Relaxed structures: HfZr2MoN4

In HfZr2MoN4, one Hf atom in 4 was replaced by Ti or Nb. All runs used one cell of 32 atoms, in which the atoms and the lattice relaxed.

Ti substituting for Hf in HfZr2MoN4 (P3m1), 1 in 4, relaxed in r2SCAN:
{"group": "P3m1", "cell": {"a": 6.149, "c": 11.017}, "sites": [["Hf", "3d", 0.501, 0.002, 0.6246], ["Mo", "1c", "2/3", "1/3", 0.8757], ["Mo", "3d", 0.1651, 0.3302, 0.8734], ["N", "1b", "1/3", "2/3", 0.2517], ["N", "1b", "1/3", "2/3", 0.5053], ["N", "1b", "1/3", "2/3", 0.7543], ["N", "1b", "1/3", "2/3", 0.9872], ["N", "3d", 0.3294, 0.1647, 0.7544], ["N", "3d", 0.3304, 0.1652, 0.5057], ["N", "3d", 0.3332, 0.1666, 0.988], ["N", "3d", 0.3334, 0.1667, 0.2514], ["Ti", "1a", 0, 0, 0.6198], ["Zr", "1a", 0, 0, 0.1256], ["Zr", "1c", "2/3", "1/3", 0.3772], ["Zr", "3d", 0, 0.5, 0.1259], ["Zr", "3d", 0.1663, 0.3326, 0.3778]]}

Ti substituting for Hf in HfZr2MoN4 (P3m1), 1 in 4, relaxed in PBEsol:
{"group": "P3m1", "cell": {"a": 6.113, "c": 10.905}, "sites": [["Hf", "3d", 0.5008, 0.0016, 0.6254], ["Mo", "1c", "2/3", "1/3", 0.8759], ["Mo", "3d", 0.1652, 0.3304, 0.8737], ["N", "1b", "1/3", "2/3", 0.2507], ["N", "1b", "1/3", "2/3", 0.5051], ["N", "1b", "1/3", "2/3", 0.755], ["N", "1b", "1/3", "2/3", 0.9878], ["N", "3d", 0.3277, 0.1639, 0.7544], ["N", "3d", 0.3297, 0.1648, 0.5059], ["N", "3d", 0.3333, 0.1666, 0.9884], ["N", "3d", 0.3335, 0.1668, 0.2505], ["Ti", "1a", 0, 0, 0.6208], ["Zr", "1a", 0, 0, 0.125], ["Zr", "1c", "2/3", "1/3", 0.3772], ["Zr", "3d", 0, 0.5, 0.1252], ["Zr", "3d", 0.1663, 0.3327, 0.3774]]}

Nb substituting for Hf in HfZr2MoN4 (P3m1), 1 in 4, relaxed in r2SCAN:
{"group": "P3m1", "cell": {"a": 6.156, "c": 11.048}, "sites": [["Hf", "3d", 0.0004, 0.5002, 0.6246], ["Mo", "1c", "2/3", "1/3", 0.8785], ["Mo", "3d", 0.1652, 0.3303, 0.8741], ["N", "1b", "1/3", "2/3", 0.2512], ["N", "1b", "1/3", "2/3", 0.5043], ["N", "1b", "1/3", "2/3", 0.755], ["N", "1b", "1/3", "2/3", 0.9876], ["N", "3d", 0.3329, 0.1664, 0.9888], ["N", "3d", 0.3331, 0.1666, 0.7549], ["N", "3d", 0.3332, 0.1666, 0.5037], ["N", "3d", 0.3345, 0.1673, 0.2507], ["Nb", "1a", 0, 0, 0.625], ["Zr", "1a", 0, 0, 0.1259], ["Zr", "1c", "2/3", "1/3", 0.3762], ["Zr", "3d", 0.0004, 0.5002, 0.1262], ["Zr", "3d", 0.1664, 0.3327, 0.3758]]}

Nb substituting for Hf in HfZr2MoN4 (P3m1), 1 in 4, relaxed in PBEsol:
{"group": "P3m1", "cell": {"a": 6.122, "c": 10.933}, "sites": [["Hf", "3d", 0.0003, 0.5001, 0.6253], ["Mo", "1c", "2/3", "1/3", 0.879], ["Mo", "3d", 0.1651, 0.3303, 0.8742], ["N", "1b", "1/3", "2/3", 0.2502], ["N", "1b", "1/3", "2/3", 0.5043], ["N", "1b", "1/3", "2/3", 0.7556], ["N", "1b", "1/3", "2/3", 0.9877], ["N", "3d", 0.3315, 0.1658, 0.755], ["N", "3d", 0.332, 0.166, 0.5044], ["N", "3d", 0.3326, 0.1663, 0.989], ["N", "3d", 0.3345, 0.1673, 0.25], ["Nb", "1a", 0, 0, 0.6254], ["Zr", "1a", 0, 0, 0.1251], ["Zr", "1c", "2/3", "1/3", 0.3763], ["Zr", "3d", 0.0002, 0.5001, 0.1254], ["Zr", "3d", 0.1664, 0.3329, 0.3756]]}
